HfZrS2O2 (Cmmm)

HfZrS2O2 was derived from HfZrO4 (Cmmm; itself made from ZrO2 by substitution) by replacing 50% of the O by S in an ordered pattern.

Structure relaxed by PBE in the program GPAW. Relaxed separately: the machine-learned potential SevenNet-0.

Computing times, on virtual CPUs of a shared server
Method | k-points | One run
PBE (GPAW) | 8×8×12 | 3.8 min on 6 CPUs
TPSS (VASP) | 8×8×12 | not given
SevenNet-0 | n/a | under 1 s on 1 CPU
One run is the wall time to compute the 6-atom cell from scratch, at fixed geometry with those k-points, plus any analysis of its bands, orbitals and charges, which differs between methods.

The cell's proportions changed by 29% as it relaxed. The formation energy's elemental references include the S8 molecule.

The crystal is orthorhombic (Cmmm). Its primitive cell in JSON:
{"lattice_angstrom": [[4.422, -3.4344, 0.0], [4.422, 3.4344, 0.0], [0.0, 0.0, 3.4022]], "species": ["S", "S", "O", "O", "Zr", "Hf"], "fractional": [[0.7084, 0.7084, 0.0], [0.2916, 0.2916, 0.0], [0.8122, 0.1878, 0.5], [0.1878, 0.8122, 0.5], [0.5, 0.5, 0.5], [0.0, 0.0, 0.0]]}

Hf has 4 O at 2.14 and 2 S at 2.58 Å; Zr has 2 O at 2.14 and 4 S at 2.51 Å.

Property | PBE | SevenNet-0
Formation energy (eV/atom) | −2.342 | −2.375
Volume per atom (Å³) | 17.22 | 17.25
Bulk modulus (GPa) | n/a | 128

It has no band gap in PBE.

At 0 K, SevenNet-0 finds no imaginary vibration in a supercell of 12 atoms.